Relaxed structures from a DFT study of InGaZnO4 (R3m) with Ca on 6.25% of the Zn sites (7.7×10²⁰ cm⁻³); crystal with Ga and Zn in separate layers, periodic array of neutral dopants, at the undoped r2SCAN lattice

They can include metastable forms, forms that only their symmetry keeps from distorting, and reference structures, such as a clean host or a free molecule. Many lattices were held, and may come from another functional.

A doped cell (1 Ca, 16 Ga, 16 In, 64 O and 15 Zn atoms), relaxed in r2SCAN on the undoped crystal's lattice:
112
Lattice="-6.6213 3.8228 8.5883 6.6213 3.8228 8.5883 0 7.6456 -8.5883" pbc="T T T"
O 0 7.645 -6.084
O 0 3.791 -4.142
O -1.683 6.706 -4.142
O 1.683 6.706 -4.142
O -3.322 9.557 -4.1
O 0 9.561 -4.106
O 3.322 9.557 -4.1
In 0 7.651 -3.108
O 0 5.734 -2.149
O -1.65 8.593 -1.99
O 1.65 8.593 -1.99
Ca 0 5.734 0.018
Zn -1.677 8.653 -0.026
Zn 1.677 8.653 -0.026
O -4.965 10.514 0.546
O 4.965 10.514 0.546
O 0 1.925 0.55
O -1.836 4.674 0.612
O 1.836 4.674 0.612
O -3.299 7.639 0.55
O 3.299 7.639 0.55
O 0 7.854 0.612
O -1.662 10.536 0.559
O 1.662 10.536 0.559
O 0 5.734 2.429
Ga 0 1.909 2.525
Ga -1.69 4.758 2.545
Ga 1.69 4.758 2.545
Ga -3.313 7.647 2.525
Ga 3.313 7.647 2.525
Ga 0 7.686 2.545
O -4.966 8.602 2.504
O 4.966 8.602 2.504
Ga -4.958 10.517 2.509
Ga -1.657 10.519 2.532
Ga 1.657 10.519 2.532
Ga 4.958 10.517 2.509
O -3.305 11.472 2.505
O 0 11.469 2.512
O 3.305 11.472 2.505
O -1.656 2.84 2.554
O 1.656 2.84 2.554
O -3.335 5.748 2.554
O 3.335 5.748 2.554
O -1.679 8.615 2.554
O 1.679 8.615 2.554
O -4.972 4.769 4.488
O -1.643 4.786 4.481
O 1.643 4.786 4.481
O 4.972 4.769 4.488
O -3.307 7.644 4.483
O 0 7.631 4.481
O 3.307 7.644 4.483
O -1.65 10.522 4.488
O 1.65 10.522 4.488
O 0 13.38 4.483
In -1.657 2.864 5.544
In 1.657 2.864 5.544
In -3.314 5.734 5.544
In 3.314 5.734 5.544
In -4.961 8.599 5.481
In -1.657 8.604 5.544
In 1.657 8.604 5.544
In 4.961 8.599 5.481
In 0 5.734 5.576
In -3.308 11.47 5.551
In 0 11.472 5.555
In 3.308 11.47 5.551
O -3.307 3.825 6.604
O 0 3.816 6.611
O 3.307 3.825 6.604
O -4.971 6.699 6.599
O -1.661 6.693 6.611
O 1.661 6.693 6.611
O 4.971 6.699 6.599
O -3.321 9.557 6.599
O 0 9.552 6.604
O 3.321 9.557 6.599
O -1.655 12.424 6.616
O 1.655 12.424 6.616
Zn -3.309 3.824 8.572
Zn 0 3.825 8.582
Zn 3.309 3.824 8.572
Zn -4.932 6.646 8.562
Zn 4.932 6.646 8.562
Zn -1.654 6.689 8.582
Zn 1.654 6.689 8.582
Zn -3.255 9.55 8.562
Zn 3.255 9.55 8.562
Zn 0 9.555 8.572
Zn -1.659 12.422 8.579
Zn 1.659 12.422 8.579
O -3.294 5.717 9.148
O 0 5.734 9.144
O 3.294 5.717 9.148
O -1.632 8.595 9.148
O 1.632 8.595 9.148
O 0 11.467 9.134
Ga -3.306 5.73 11.12
Ga 0 5.734 11.117
Ga 3.306 5.73 11.12
O -1.655 6.689 11.1
O 1.655 6.689 11.1
Ga -1.649 8.599 11.12
Ga 1.649 8.599 11.12
O 0 9.55 11.093
Ga 0 11.459 11.097
In -1.653 6.688 14.143
In 1.653 6.688 14.143
In 0 9.554 14.139
O 0 7.645 15.204
Zn 0 7.65 17.167
